Cubic NiAg7 from first principles

The starting structure is a calculated one from the Alexandria database (agm005500330).

Method
The geometry is from r2SCAN (our DFT code, 500 eV cutoff) under symmetry constraints. Values from the hybrid HSE06 (our DFT code) and PBEsol (our DFT code) follow a separate relaxation.

Computing times, on virtual CPUs of a shared AMD EPYC server
Method | k-points | One run
r2SCAN (our DFT code) | 8×8×8 | 36 s on 1 CPU
PBEsol (our DFT code) | 8×8×8 | 22 s on 1 CPU
LAK (VASP) | 8×8×8 | not given
MS-B86bl (VASP) | 8×8×8 | not given
HISS (our DFT code) | 7×7×7 | 32 s on 8 CPUs
HSE06 (our DFT code) | 7×7×7 | 32 s on 8 CPUs
PBEsol+DMFT (w2dynamics) | 12×12×12 | not given
One run is the wall time to compute the 8-atom cell from scratch, at fixed geometry with those k-points, plus any analysis of its bands, orbitals and charges, which differs between methods. DMFT's k-points and times are for primitive cells, which can have fewer atoms, and one run covers its bands and all the iterations of its loop.

The properties listed below are for a state with no moment on Ni. The resistivity is only the part that phonons cause in a perfect, ordered crystal, by the Boltzmann equation with harmonic phonons and no thermal expansion. In tests, half of 74 compounds measured 1.1 to 2 times r2SCAN's value, or 1.2 to 2.1 times PBEsol's, in part from their defects. A quarter measured more, carbides often several times as much, and a few about a third less than was computed. HSE06 tends to make a metal's bands too wide and its moments too large, so a GGA is often nearer to measurement.

Structure
data_NiAg7
_symmetry_space_group_name_H-M 'Fm-3m'
_symmetry_Int_Tables_number 225
_cell_length_a 8.067
_cell_length_b 8.067
_cell_length_c 8.067
_cell_angle_alpha 90
_cell_angle_beta 90
_cell_angle_gamma 90
loop_
_atom_site_label
_atom_site_fract_x
_atom_site_fract_y
_atom_site_fract_z
Ni1 0 0 0
Ag1 0 0 0.5
Ag2 0 0.25 0.25

Properties
Formation energy (eV/atom): r2SCAN gives 0.116, HSE06 gives 0.125, PBEsol gives 0.098
Volume per atom (Å³): r2SCAN gives 16.41, HSE06 gives 16.79, PBEsol gives 15.87
Resistivity from phonons at 300 K (mean over directions), in μΩ cm: r2SCAN gives 3.11, PBEsol gives 2.95
Bulk modulus (GPa): PBEsol gives 129

It has no band gap in r2SCAN. It has none in HISS or HSE06 either. LAK in the program VASP disagrees on the volume per atom, giving 18.24 Å³. Dynamical mean-field theory (PBEsol+DMFT in w2dynamics; U = 8.5 eV and J = 0.93 eV on Ni d) describes the paramagnet at 600 K. Such results depend on U and J. The paramagnet is a Fermi liquid. It has a mass enhancement of 1.8 and no large unscreened d moment.

Stability
At 0 K, r2SCAN finds no imaginary vibration in a supercell of 64 atoms. In r2SCAN it is unstable against its elements.